Relaxed structures: Ge5S2Se2Te

One point defect at a time was put into Ge5S2Se2Te: Ge vacancy (site 5 of 5); Se vacancy (site 2 of 2); Te-on-Se antisite (site 2 of 2). The perfect cell has 30 atoms. Its lattice was held, and the atoms relaxed.

Ge5S2Se2Te (Cm), relaxed in PBEsol:
{"group": "Cm", "cell": {"a": 6.773, "b": 3.91, "c": 16.525, "beta": 97.85}, "sites": [["Ge", "2a", 0.0029, 0, 0.0046], ["Ge", "2a", 0.1021, 0.5, 0.8024], ["Ge", "2a", 0.1937, 0, 0.5758], ["Ge", "2a", 0.2981, 0.5, 0.3917], ["Ge", "2a", 0.3984, 0, 0.1893], ["S", "2a", 0.2022, 0.5, 0.1123], ["S", "2a", 0.4984, 0, 0.4996], ["Se", "2a", 0.1, 0, 0.305], ["Se", "2a", 0.3044, 0, 0.9178], ["Te", "2a", 0.3999, 0.5, 0.7015]]}

A neutral Ge vacancy (site 5 of 5) in Ge5S2Se2Te (Cm), 30-atom cell, relaxed in PBEsol:
29
Lattice="-5.8655 -3.3865 0 5.8655 -3.3865 0 -1.9552 1.1288 16.3704" pbc="T T T"
Ge 1.999 -3.35 0.19
Ge -2.024 -3.346 0.192
Ge -0.01 -0.056 0.19
S 3.72 -2.372 1.746
S 0.004 -2.035 1.746
S -3.737 -2.358 1.771
Ge -1.964 -1.123 3.088
Ge 1.945 -1.124 3.088
Se -1.957 -3.385 4.949
Se 1.977 -3.386 4.968
Se 0.01 -0.019 4.968
Ge -3.855 -2.29 6.354
Ge 3.882 -2.274 6.356
Ge 0 -2.225 6.356
S -3.903 -4.516 8.155
S 0.004 -4.518 8.211
S -1.951 -1.135 8.155
Ge -5.86 -3.374 9.416
Ge 1.947 -3.398 9.416
Ge -1.939 -3.396 9.458
Te -3.913 -2.256 11.509
Te 3.902 -2.271 11.522
Te 0.007 -2.244 11.522
Ge -3.853 -4.477 13.217
Ge -0.058 -4.482 13.189
Ge -1.959 -1.197 13.217
Se -1.961 -3.383 14.871
Se -5.866 -3.383 15.04
Se 1.952 -3.388 15.04

A neutral Se vacancy (site 2 of 2) in Ge5S2Se2Te (Cm), 30-atom cell, relaxed in PBEsol (doubtful: the cells may differ in a second way, such as a distortion that only some of them made, so their differences needn't come from the stated change):
29
Lattice="-5.8655 -3.3865 0 5.8655 -3.3865 0 -1.9552 1.1288 16.3704" pbc="T T T"
Ge -5.846 -3.388 0.099
Ge -1.972 -3.39 0.282
Ge 1.945 -3.371 0.284
S -0.025 -2.515 1.642
S -3.711 -2.124 1.636
S 3.657 -2.123 1.645
Ge -0.012 -4.37 3.285
Ge -2.103 -1.208 3.291
Ge 2.059 -1.195 3.306
Se -1.971 -3.388 4.716
Se 1.931 -3.394 4.715
Ge 4.363 -2.526 6.545
Ge -4.373 -2.508 6.558
Ge -0.021 -1.739 6.564
S -0.02 -4.652 8.025
S -1.853 -1.063 8.03
S 1.809 -1.052 8.038
Ge -0.002 0.001 9.536
Ge 1.926 -3.385 9.715
Ge -1.966 -3.344 9.71
Te -0.024 -2.254 11.396
Te -3.928 -2.244 11.391
Te 3.887 -2.244 11.418
Ge -3.864 -4.537 13.334
Ge -0.038 -4.496 13.334
Ge -1.989 -1.088 13.326
Se -0.092 0.046 14.835
Se -1.97 -3.46 14.86
Se 2.004 -3.343 14.86

A neutral Te-on-Se antisite (site 2 of 2) in Ge5S2Se2Te (Cm), 30-atom cell, relaxed in PBEsol:
30
Lattice="-5.8655 -3.3865 0 5.8655 -3.3865 0 -1.9552 1.1288 16.3704" pbc="T T T"
Ge -1.95 -3.389 0.038
Ge 1.96 -3.389 0.038
Ge 0.009 -0.005 0.085
S -3.976 -2.288 1.783
S 3.952 -2.282 1.789
S -0.006 -2.185 1.783
Ge 0.009 -4.534 3.038
Ge -1.935 -1.127 3.038
Ge 1.958 -1.13 3.04
Se -1.963 -3.383 5.002
Se 1.949 -3.382 5.002
Te -0.008 0.005 4.969
Ge 0.006 -2.385 6.473
Ge -3.797 -2.199 6.473
Ge 3.807 -2.198 6.479
S -0.009 -4.531 8.22
S -1.946 -1.113 8.22
S 1.931 -1.115 8.216
Ge -1.945 -3.397 9.467
Ge 1.969 -3.39 9.467
Ge 0.009 -0.005 9.452
Te -3.915 -2.255 11.495
Te -0.004 -2.255 11.495
Te 3.905 -2.255 11.494
Ge 0.009 -4.515 13.143
Ge -1.951 -1.137 13.143
Ge 1.962 -1.133 13.142
Se -1.964 -3.365 15.006
Se 1.932 -3.389 15.006
Se 0.004 -0.002 15.006
